Computed properties of Y4AgAl3 (Pmmm)

This crystal was built from Sc4AgAl3 (Pmmm) by replacing Sc by Y.

The geometry is from r2SCAN (our DFT code, 500 eV cutoff) under symmetry constraints. Values from the hybrid HSE06 (our DFT code) and PBEsol (our DFT code) follow a separate relaxation.

Computing times, on virtual CPUs of a shared AMD EPYC server
Method | k-points | One run
r2SCAN (our DFT code) | 11×8×4 | 77 s on 1 CPU
PBEsol (our DFT code) | 11×8×4 | 63 s on 1 CPU
TPSS (VASP) | 11×8×4 | not given
HSE06 (our DFT code) | 9×7×3 | 37 s on 4 CPUs
One run is the wall time to compute the 8-atom cell from scratch, at fixed geometry with those k-points, plus any analysis of its bands, orbitals and charges, which differs between methods.

The resistivity is only the part that phonons cause in a perfect, ordered crystal, by the Boltzmann equation with harmonic phonons and no thermal expansion. In tests, half of 74 compounds measured 1.1 to 2 times r2SCAN's value, or 1.2 to 2.1 times PBEsol's, in part from their defects. A quarter measured more, carbides often several times as much, and a few about a third less than was computed. The mean over directions is the inverse of the mean conductivity, and is near a polycrystal's value. HSE06 tends to make a metal's bands too wide and its moments too large, so a GGA is often nearer to measurement. The density of states is a broadened average over interpolated bands, and can be 20% or more from the value at the Fermi level itself.

The crystal is orthorhombic (Pmmm). Its primitive cell in extended XYZ format, in Å:
8
Lattice="3.6117 0 0 0 5.1179 0 0 0 10.2457" pbc="T T T"
Al 1.806 2.559 5.123
Al 1.806 0 2.553
Al 1.806 0 7.693
Y 0 0 0
Y 0 0 5.123
Y 0 2.559 2.564
Y 0 2.559 7.682
Ag 1.806 2.559 0

Property | r2SCAN | HSE06 | PBEsol
Formation energy (eV/atom) | −0.427 | −0.455 | −0.406
Volume per atom (Å³) | 23.67 | 23.69 | 22.88
Resistivity from phonons at 300 K (mean over directions), in μΩ cm | 56.9 | n/a | 61.0
Bulk modulus (GPa) | n/a | n/a | 69
Density of states at E_F (states/eV per atom) | 0.58 | 0.44 | 0.65
Shear modulus (GPa) | n/a | n/a | 35

It has no band gap in r2SCAN, and the states at the Fermi level are mainly Y d. It has none in HSE06 either.

At 0 K, r2SCAN finds no imaginary vibration in a supercell of 192 atoms.